Crystal record: Li2Tl2SiS6 (Cc)

This crystal was derived from Li2In2SiS6 (Cc) by replacing In by Ga, then replacing Ga by Tl.

Our DFT code relaxed the cell in HSE06, with our DFT code's soft PAW datasets, plane waves to 420 eV, Gaussian smearing of 0.02 eV. A copy was also relaxed with r2SCAN (our DFT code) and r2SCAN+SOC (our DFT code).

Computing times, on virtual CPUs of a shared AMD EPYC server
Method | k-points | One run
HSE06 (our DFT code) | 4×4×2 | 2.4 min on 4 CPUs
r2SCAN (our DFT code) | 4×4×2 | 1.8 min on 1 CPU
r2SCAN+SOC (our DFT code) | 4×4×2 | 77 s on 4 CPUs
r2SCANh (VASP) | 2×2×1 | not given
One run is the wall time to compute the 22-atom cell from scratch, at fixed geometry with those k-points, plus any analysis of its bands, orbitals and charges, which differs between methods.

The formation energy's elemental references include the S8 molecule.

Monoclinic, Cc (No. 9), with a = 12.343 Å, b = 7.092 Å, c = 12.338 Å, β = 110.4°
Li 4a (0.4973, 0.606, 0.0005), 4a (0.2889, 0.197, 0.8407)
Si 4a (0.2240, 0.271, 0.2519)
S 4a (0.4803, 0.250, 0.0054), 4a (0.2981, 0.240, 0.4341), 4a (0.2905, 0.520, 0.2060), 4a (0.2722, 0.029, 0.1781), 4a (0.1057, 0.737, 0.3842), 4a (0.0420, 0.257, 0.1941)
Tl 4a (0.4780, 0.107, 0.1915), 4a (0.1552, 0.429, 0.4966)

At 0 K, PBEsol in our DFT code finds no imaginary vibration at the zone centre.

Band gap (eV): HSE06 gives 2.36, r2SCAN gives 1.62, r2SCAN+SOC gives 1.68
Formation energy (eV/atom): HSE06 gives −0.738, r2SCAN gives −0.799, r2SCAN+SOC gives −0.794
Volume per atom (Å³): HSE06 gives 23.00, r2SCAN gives 22.87, r2SCAN+SOC gives 22.81
Harmonic-mean electron mass (m_e): HSE06 gives 0.371, r2SCAN gives 0.371, r2SCAN+SOC gives 0.375
Harmonic-mean hole mass (m_e): HSE06 gives 1.09, r2SCAN gives 1.13, r2SCAN+SOC gives 1.13

In HSE06 the gap is direct.